Relaxed structures: V4ZnC2As

A uniaxial stress strained V4ZnC2As along [11-20]. Positive strain is tensile. Indices refer to the conventional cell of the ordered crystal (P-6m2). The atoms and the rest of the lattice relaxed, so that the only stress is the imposed one.

V4ZnC2As (P-6m2), relaxed in r2SCAN+D3(BJ)-ATM:
{"group": "P-6m2", "cell": {"a": 3.001, "c": 12.014}, "sites": [["As", "1d", "1/3", "2/3", 0.5], ["C", "2i", "2/3", "1/3", 0.2583], ["V", "2g", 0, 0, 0.3509], ["V", "2h", "1/3", "2/3", 0.1745], ["Zn", "1a", 0, 0, 0]]}

V4ZnC2As (P-6m2), relaxed in HSE12s:
{"group": "P-6m2", "cell": {"a": 2.989, "c": 11.974}, "sites": [["As", "1d", "1/3", "2/3", 0.5], ["C", "2i", "2/3", "1/3", 0.2606], ["V", "2g", 0, 0, 0.3529], ["V", "2h", "1/3", "2/3", 0.1798], ["Zn", "1a", 0, 0, 0]]}

V4ZnC2As (P-6m2), -1.5% uniaxial strain along [11-20], relaxed in r2SCAN:
{"group": "Amm2", "cell": {"a": 12.123, "b": 2.967, "c": 5.226}, "sites": [["As", "2b", 0.5, 0, 0.6691], ["C", "4c", 0.2585, 0, 0.3335], ["V", "4c", 0.1749, 0, 0.6663], ["V", "4c", 0.3508, 0, 0.0004], ["Zn", "2a", 0, 0, 0.9971]]}

V4ZnC2As (P-6m2), -1.5% uniaxial strain along [11-20], relaxed in PBEsol:
{"group": "Amm2", "cell": {"a": 12.112, "b": 2.937, "c": 5.177}, "sites": [["As", "2b", 0.5, 0, 0.6696], ["C", "4c", 0.2582, 0, 0.3335], ["V", "4c", 0.174, 0, 0.6662], ["V", "4c", 0.3497, 0, 0.0005], ["Zn", "2a", 0, 0, 0.9968]]}

V4ZnC2As (P-6m2), -1.5% uniaxial strain along [11-20], relaxed in r2SCAN+D3(BJ)-ATM:
{"group": "Amm2", "cell": {"a": 12.081, "b": 2.956, "c": 5.209}, "sites": [["As", "2b", 0.5, 0, 0.6692], ["C", "4c", 0.2583, 0, 0.3335], ["V", "4c", 0.1743, 0, 0.6663], ["V", "4c", 0.3507, 0, 0.0005], ["Zn", "2a", 0, 0, 0.997]]}

V4ZnC2As (P-6m2), -1.5% uniaxial strain along [11-20], relaxed in HSE06:
{"group": "Amm2", "cell": {"a": 12.043, "b": 2.953, "c": 5.203}, "sites": [["As", "2b", 0.5, 0, 0.669], ["C", "4c", 0.2602, 0, 0.3335], ["V", "4c", 0.1781, 0, 0.6664], ["V", "4c", 0.3523, 0, 0.0004], ["Zn", "2a", 0, 0, 0.9971]]}

V4ZnC2As (P-6m2), -1.5% uniaxial strain along [11-20], relaxed in HSE12s:
{"group": "Amm2", "cell": {"a": 12.025, "b": 2.944, "c": 5.192}, "sites": [["As", "2b", 0.5, 0, 0.669], ["C", "4c", 0.2606, 0, 0.3335], ["V", "4c", 0.1795, 0, 0.6664], ["V", "4c", 0.353, 0, 0.0005], ["Zn", "2a", 0, 0, 0.9969]]}

V4ZnC2As (P-6m2), -0.75% uniaxial strain along [11-20], relaxed in r2SCAN:
{"group": "Amm2", "cell": {"a": 12.089, "b": 2.989, "c": 5.221}, "sites": [["As", "2b", 0.5, 0, 0.6679], ["C", "4c", 0.2586, 0, 0.3334], ["V", "4c", 0.1751, 0, 0.6665], ["V", "4c", 0.3509, 0, 0.0002], ["Zn", "2a", 0, 0, 0.9986]]}

V4ZnC2As (P-6m2), -0.75% uniaxial strain along [11-20], relaxed in PBEsol:
{"group": "Amm2", "cell": {"a": 12.08, "b": 2.96, "c": 5.171}, "sites": [["As", "2b", 0.5, 0, 0.6681], ["C", "4c", 0.2582, 0, 0.3334], ["V", "4c", 0.1742, 0, 0.6664], ["V", "4c", 0.3498, 0, 0.0002], ["Zn", "2a", 0, 0, 0.9984]]}

V4ZnC2As (P-6m2), -0.75% uniaxial strain along [11-20], relaxed in r2SCAN+D3(BJ)-ATM:
{"group": "Amm2", "cell": {"a": 12.048, "b": 2.979, "c": 5.204}, "sites": [["As", "2b", 0.5, 0, 0.6679], ["C", "4c", 0.2583, 0, 0.3334], ["V", "4c", 0.1744, 0, 0.6665], ["V", "4c", 0.3508, 0, 0.0002], ["Zn", "2a", 0, 0, 0.9985]]}

V4ZnC2As (P-6m2), -0.75% uniaxial strain along [11-20], relaxed in HSE06:
{"group": "Amm2", "cell": {"a": 12.013, "b": 2.975, "c": 5.197}, "sites": [["As", "2b", 0.5, 0, 0.6679], ["C", "4c", 0.2602, 0, 0.3334], ["V", "4c", 0.1783, 0, 0.6665], ["V", "4c", 0.3524, 0, 0.0002], ["Zn", "2a", 0, 0, 0.9986]]}

V4ZnC2As (P-6m2), -0.75% uniaxial strain along [11-20], relaxed in HSE12s:
{"group": "Amm2", "cell": {"a": 11.999, "b": 2.966, "c": 5.185}, "sites": [["As", "2b", 0.5, 0, 0.6678], ["C", "4c", 0.2607, 0, 0.3334], ["V", "4c", 0.1796, 0, 0.6666], ["V", "4c", 0.353, 0, 0.0002], ["Zn", "2a", 0, 0, 0.9984]]}

V4ZnC2As (P-6m2), +0.75% uniaxial strain along [11-20], relaxed in r2SCAN:
{"group": "Amm2", "cell": {"a": 12.019, "b": 3.034, "c": 5.212}, "sites": [["As", "2b", 0.5, 0, 0.3345], ["C", "4c", 0.2587, 0, 0.6667], ["V", "4c", 0.1754, 0, 0.3332], ["V", "4c", 0.351, 0, 0.0002], ["Zn", "2a", 0, 0, 0.9986]]}

V4ZnC2As (P-6m2), +0.75% uniaxial strain along [11-20], relaxed in PBEsol:
{"group": "Amm2", "cell": {"a": 12.015, "b": 3.004, "c": 5.159}, "sites": [["As", "2b", 0.5, 0, 0.3348], ["C", "4c", 0.2583, 0, 0.6667], ["V", "4c", 0.1744, 0, 0.3331], ["V", "4c", 0.35, 0, 0.0003], ["Zn", "2a", 0, 0, 0.9984]]}

V4ZnC2As (P-6m2), +0.75% uniaxial strain along [11-20], relaxed in r2SCAN+D3(BJ)-ATM:
{"group": "Amm2", "cell": {"a": 11.979, "b": 3.024, "c": 5.194}, "sites": [["As", "2b", 0.5, 0, 0.3345], ["C", "4c", 0.2583, 0, 0.6667], ["V", "4c", 0.1747, 0, 0.3332], ["V", "4c", 0.351, 0, 0.0002], ["Zn", "2a", 0, 0, 0.9985]]}

V4ZnC2As (P-6m2), +0.75% uniaxial strain along [11-20], relaxed in HSE06:
{"group": "Amm2", "cell": {"a": 11.96, "b": 3.02, "c": 5.185}, "sites": [["As", "2b", 0.5, 0, 0.3346], ["C", "4c", 0.2603, 0, 0.6667], ["V", "4c", 0.1786, 0, 0.3332], ["V", "4c", 0.3523, 0, 0.0002], ["Zn", "2a", 0, 0, 0.9985]]}

V4ZnC2As (P-6m2), +0.75% uniaxial strain along [11-20], relaxed in HSE12s:
{"group": "Amm2", "cell": {"a": 11.949, "b": 3.011, "c": 5.17}, "sites": [["As", "2b", 0.5, 0, 0.3345], ["C", "4c", 0.2606, 0, 0.6667], ["V", "4c", 0.1799, 0, 0.3332], ["V", "4c", 0.3529, 0, 0.0002], ["Zn", "2a", 0, 0, 0.9985]]}

V4ZnC2As (P-6m2), +1.5% uniaxial strain along [11-20], relaxed in r2SCAN:
{"group": "Amm2", "cell": {"a": 11.984, "b": 3.057, "c": 5.209}, "sites": [["As", "2b", 0.5, 0, 0.3356], ["C", "4c", 0.2587, 0, 0.6668], ["V", "4c", 0.1756, 0, 0.333], ["V", "4c", 0.351, 0, 0.0004], ["Zn", "2a", 0, 0, 0.9972]]}

V4ZnC2As (P-6m2), +1.5% uniaxial strain along [11-20], relaxed in PBEsol:
{"group": "Amm2", "cell": {"a": 11.982, "b": 3.027, "c": 5.154}, "sites": [["As", "2b", 0.5, 0, 0.3361], ["C", "4c", 0.2583, 0, 0.6668], ["V", "4c", 0.1745, 0, 0.3328], ["V", "4c", 0.35, 0, 0.0005], ["Zn", "2a", 0, 0, 0.9968]]}

V4ZnC2As (P-6m2), +1.5% uniaxial strain along [11-20], relaxed in r2SCAN+D3(BJ)-ATM:
{"group": "Amm2", "cell": {"a": 11.944, "b": 3.047, "c": 5.191}, "sites": [["As", "2b", 0.5, 0, 0.3357], ["C", "4c", 0.2584, 0, 0.6668], ["V", "4c", 0.1748, 0, 0.333], ["V", "4c", 0.351, 0, 0.0005], ["Zn", "2a", 0, 0, 0.9971]]}

V4ZnC2As (P-6m2), +1.5% uniaxial strain along [11-20], relaxed in HSE06:
{"group": "Amm2", "cell": {"a": 11.934, "b": 3.043, "c": 5.178}, "sites": [["As", "2b", 0.5, 0, 0.3358], ["C", "4c", 0.2603, 0, 0.6668], ["V", "4c", 0.1788, 0, 0.333], ["V", "4c", 0.3523, 0, 0.0005], ["Zn", "2a", 0, 0, 0.997]]}

V4ZnC2As (P-6m2), +1.5% uniaxial strain along [11-20], relaxed in HSE12s:
{"group": "Amm2", "cell": {"a": 11.925, "b": 3.034, "c": 5.163}, "sites": [["As", "2b", 0.5, 0, 0.3357], ["C", "4c", 0.2606, 0, 0.6667], ["V", "4c", 0.18, 0, 0.3332], ["V", "4c", 0.3528, 0, 0.0004], ["Zn", "2a", 0, 0, 0.997]]}

V4ZnC2As (P-6m2), +1.5% uniaxial strain along [11-20], other dimensions held, relaxed in r2SCAN:
{"group": "Amm2", "cell": {"a": 12.054, "b": 3.057, "c": 5.217}, "sites": [["As", "2b", 0.5, 0, 0.3354], ["C", "4c", 0.2592, 0, 0.6668], ["V", "4c", 0.1763, 0, 0.333], ["V", "4c", 0.3511, 0, 0.0004], ["Zn", "2a", 0, 0, 0.9976]]}

V4ZnC2As (P-6m2), +1.5% uniaxial strain along [11-20], other dimensions held, relaxed in PBEsol:
{"group": "Amm2", "cell": {"a": 12.047, "b": 3.027, "c": 5.165}, "sites": [["As", "2b", 0.5, 0, 0.3357], ["C", "4c", 0.2587, 0, 0.6668], ["V", "4c", 0.1753, 0, 0.3329], ["V", "4c", 0.3501, 0, 0.0004], ["Zn", "2a", 0, 0, 0.9973]]}

V4ZnC2As (P-6m2), +1.5% uniaxial strain along [11-20], other dimensions held, relaxed in r2SCAN+D3(BJ)-ATM:
{"group": "Amm2", "cell": {"a": 12.013, "b": 3.047, "c": 5.199}, "sites": [["As", "2b", 0.5, 0, 0.3354], ["C", "4c", 0.2588, 0, 0.6668], ["V", "4c", 0.1756, 0, 0.333], ["V", "4c", 0.3511, 0, 0.0004], ["Zn", "2a", 0, 0, 0.9975]]}

V4ZnC2As (P-6m2), +1.5% uniaxial strain along [11-20], other dimensions held, relaxed in HSE06:
{"group": "Amm2", "cell": {"a": 11.985, "b": 3.043, "c": 5.192}, "sites": [["As", "2b", 0.5, 0, 0.3353], ["C", "4c", 0.2607, 0, 0.6667], ["V", "4c", 0.1795, 0, 0.3331], ["V", "4c", 0.3525, 0, 0.0004], ["Zn", "2a", 0, 0, 0.9975]]}

V4ZnC2As (P-6m2), +1.5% uniaxial strain along [11-20], other dimensions held, relaxed in HSE12s:
{"group": "Amm2", "cell": {"a": 11.974, "b": 3.034, "c": 5.177}, "sites": [["As", "2b", 0.5, 0, 0.3353], ["C", "4c", 0.261, 0, 0.6667], ["V", "4c", 0.1808, 0, 0.3332], ["V", "4c", 0.353, 0, 0.0003], ["Zn", "2a", 0, 0, 0.9975]]}
